Cubic BaSrAgAs from first principles

This crystal was modelled from BaSrAgBi (F-43m) by replacing Bi by As.

Method
HSE06: hybrid DFT (VASP), gave the structure
r2SCAN: meta-GGA DFT (VASP), relaxed for itself
RPA@r2SCAN: random-phase approximation (VASP), at the HSE06 geometry
PET-MAD-S 1.6: machine-learned potential, relaxed for itself

Computing times, on virtual CPUs of a shared Intel Xeon server
Method | k-points | One run
HSE06 (VASP) | 3×3×3 | 4.1 min on 1 CPU
r2SCAN (VASP) | 6×6×6 | 1.9 min on 1 CPU
HLE17 (VASP) | 6×6×6 | 7.3 min on 1 CPU
RPA@r2SCAN (VASP) | n/a | 51 min on 16 CPUs
PET-MAD-S 1.6 | n/a | under 1 s on 1 CPU
One run is the wall time to compute the 4-atom cell from scratch, at fixed geometry with those k-points, plus any analysis of its bands, orbitals and charges, which differs between methods. Semilocal runs correct the energies, forces and stresses of HSE06 (VASP) for a coarse k-mesh, and a single run's time leaves them out. The RPA's time for a cell covers about twenty starts of its program, on the primitive cell and several k-meshes, which count as one run.

The RPA's numerical error is about 5 meV per atom in a crystal with a clear gap and 15 in one without, or at times three times that, so it doesn't resolve smaller differences. Optical values are for the mean permittivity over polarisations, from direct transitions, broadened by 0.1 eV or more, and lack excitons, local fields and phonons. They have a k-mesh of their own (12×12×12), which can leave them a few per cent off. For HSE06 they come from its own bands, often on a coarser mesh. The onset of absorption is not the band gap. In tests on known crystals, it was typically 23% too low in PBEsol and 8% too low in r2SCAN, but 9% too high with the hybrid HSE06. In tests on known crystals, the index and extinction at 193 nm were typically 0.1 off, and at times 0.6. A method whose gap is too narrow can find absorption in a crystal that is really transparent at that wavelength. The HSE06 k-mesh is coarse, which can put its gap about 0.05 eV off.

Structure
The crystal is cubic (F-43m). Its primitive cell in POSCAR format:
BaSrAgAs
1.0
-2.7876 4.8283 0
-5.5753 0 0
-2.7876 1.6094 4.5522
Sr Ag Ba As
1 1 1 1
Direct
0.5 0.5 0.5
0.75 0.75 0.75
0 0 0
0.25 0.25 0.25

Properties
Property | HSE06 | r2SCAN | RPA@r2SCAN | PET-MAD-S 1.6
Band gap (eV) | 0.41 | 0.36 | n/a | n/a
Formation energy (eV/atom) | −0.776 | −0.834 | −0.809 | −0.835
Volume per atom (Å³) | 30.64 | 30.33 | n/a | 30.61
Onset of strong absorption (10 per μm), in eV | 0.84 | 0.82 | n/a | n/a
Reflectance at 589 nm (%) | 32.7 | 27.9 | n/a | n/a
Refractive index at 589 nm | 1.96 | 2.64 | n/a | n/a
Extinction coefficient at 193 nm | 1.74 | 1.79 | n/a | n/a

In HSE06 the gap is indirect. PBEsol in the program VASP disagrees on the refractive index at 589 nm, giving 3.83. LDA in the program ABINIT disagrees on the band gap, giving 0.05 eV.

Stability
At 0 K, PBEsol in the program VASP finds no imaginary vibration at the zone centre.